Relaxed structures: MoV4

In MoV4, a fraction x of the Mo atoms was replaced by W. Every composition used one cell of 10 atoms with 2 of these sites, and the atoms and the lattice relaxed.

MoV4 (P-1), relaxed in r2SCAN (our DFT code):
{"group": "P-1", "cell": {"a": 3.018, "b": 4.99, "c": 4.991, "alpha": 84.91, "beta": 72.78, "gamma": 72.55}, "sites": [["Mo", "1a", 0, 0, 0], ["V", "2i", 0.1999, 0.3941, 0.2045], ["V", "2i", 0.405, 0.7953, 0.3942]]}

MoV4 (P-1), relaxed in PBEsol (our DFT code):
{"group": "P-1", "cell": {"a": 2.994, "b": 4.954, "c": 4.958, "alpha": 84.89, "beta": 72.68, "gamma": 72.48}, "sites": [["Mo", "1a", 0, 0, 0], ["V", "2i", 0.1994, 0.396, 0.2041], ["V", "2i", 0.404, 0.7957, 0.3961]]}

MoV4 (P-1), relaxed in SG4 (VASP):
{"group": "P-1", "cell": {"a": 3.001, "b": 4.965, "c": 4.968, "alpha": 84.89, "beta": 72.68, "gamma": 72.48}, "sites": [["Mo", "1a", 0, 0, 0], ["V", "2i", 0.1995, 0.3959, 0.204], ["V", "2i", 0.4039, 0.7959, 0.396]]}

MoV4 (P-1), relaxed in HSE06 (our DFT code):
{"group": "P-1", "cell": {"a": 2.994, "b": 4.896, "c": 4.9, "alpha": 86.85, "beta": 76.08, "gamma": 75.39}, "sites": [["Mo", "1a", 0, 0, 0], ["V", "2i", 0.1963, 0.2051, 0.3971], ["V", "2i", 0.4072, 0.3938, 0.7985]]}

MoV4 (P-1), relaxed in HSE12s (our DFT code):
{"group": "P-1", "cell": {"a": 3.023, "b": 4.765, "c": 4.95, "alpha": 83.25, "beta": 78.92, "gamma": 75.02}, "sites": [["Mo", "1a", 0, 0, 0], ["V", "2i", 0.1975, 0.1992, 0.4012], ["V", "2i", 0.403, 0.4003, 0.799]]}

MoWV8 (P-1), relaxed in PBEsol (our DFT code):
{"group": "P-1", "cell": {"a": 4.955, "b": 4.959, "c": 6.003, "alpha": 72.74, "beta": 72.5, "gamma": 84.93}, "sites": [["Mo", "1b", 0, 0, 0.5], ["V", "2i", 0.2038, 0.5999, 0.7983], ["V", "2i", 0.2045, 0.603, 0.2991], ["V", "2i", 0.3967, 0.2043, 0.5984], ["V", "2i", 0.4003, 0.204, 0.0996], ["W", "1a", 0, 0, 0]]}

MoWV8 (P-1), relaxed in SG4 (VASP):
{"group": "P-1", "cell": {"a": 4.968, "b": 4.968, "c": 6.016, "alpha": 72.73, "beta": 72.51, "gamma": 84.89}, "sites": [["Mo", "1b", 0, 0, 0.5], ["V", "2i", 0.2037, 0.5998, 0.7983], ["V", "2i", 0.2044, 0.603, 0.2992], ["V", "2i", 0.3968, 0.2041, 0.5984], ["V", "2i", 0.4005, 0.2038, 0.0997], ["W", "1a", 0, 0, 0]]}

MoWV8 (P-1), relaxed in HSE06 (our DFT code):
{"group": "P-1", "cell": {"a": 4.841, "b": 5.04, "c": 6.01, "alpha": 71.75, "beta": 76.64, "gamma": 86.03}, "sites": [["Mo", "1b", 0, 0, 0.5], ["V", "2i", 0.2015, 0.6021, 0.7963], ["V", "2i", 0.2054, 0.6011, 0.2984], ["V", "2i", 0.3956, 0.2045, 0.599], ["V", "2i", 0.4042, 0.204, 0.1006], ["W", "1a", 0, 0, 0]]}

MoWV8 (P-1), relaxed in HSE12s (our DFT code):
{"group": "P-1", "cell": {"a": 4.811, "b": 4.957, "c": 5.997, "alpha": 75.41, "beta": 77.5, "gamma": 86.84}, "sites": [["Mo", "1b", 0, 0, 0.5], ["V", "2i", 0.2034, 0.4058, 0.0979], ["V", "2i", 0.2042, 0.3963, 0.5977], ["V", "2i", 0.3972, 0.7975, 0.7012], ["V", "2i", 0.4034, 0.7972, 0.2038], ["W", "1a", 0, 0, 0]]}

WV4 (P-1), relaxed in r2SCAN (our DFT code):
{"group": "P-1", "cell": {"a": 3.029, "b": 4.996, "c": 5.001, "alpha": 84.79, "beta": 72.51, "gamma": 72.57}, "sites": [["V", "2i", 0.1978, 0.2041, 0.3996], ["V", "2i", 0.4023, 0.3996, 0.7957], ["W", "1a", 0, 0, 0]]}

WV4 (P-1), relaxed in PBEsol (our DFT code):
{"group": "P-1", "cell": {"a": 3.007, "b": 4.962, "c": 4.962, "alpha": 84.89, "beta": 72.49, "gamma": 72.69}, "sites": [["V", "2i", 0.1971, 0.204, 0.401], ["V", "2i", 0.4016, 0.4009, 0.796], ["W", "1a", 0, 0, 0]]}

WV4 (P-1), relaxed in HSE06 (our DFT code):
{"group": "P-1", "cell": {"a": 3.007, "b": 4.844, "c": 5.001, "alpha": 86.28, "beta": 73.44, "gamma": 76.68}, "sites": [["V", "2i", 0.1964, 0.204, 0.4013], ["V", "2i", 0.4037, 0.4032, 0.7954], ["W", "1a", 0, 0, 0]]}

WV4 (P-1), relaxed in HSE12s (our DFT code):
{"group": "P-1", "cell": {"a": 3.004, "b": 4.83, "c": 4.969, "alpha": 87.42, "beta": 74.19, "gamma": 77.89}, "sites": [["V", "2i", 0.1977, 0.2044, 0.4031], ["V", "2i", 0.4033, 0.4043, 0.7962], ["W", "1a", 0, 0, 0]]}
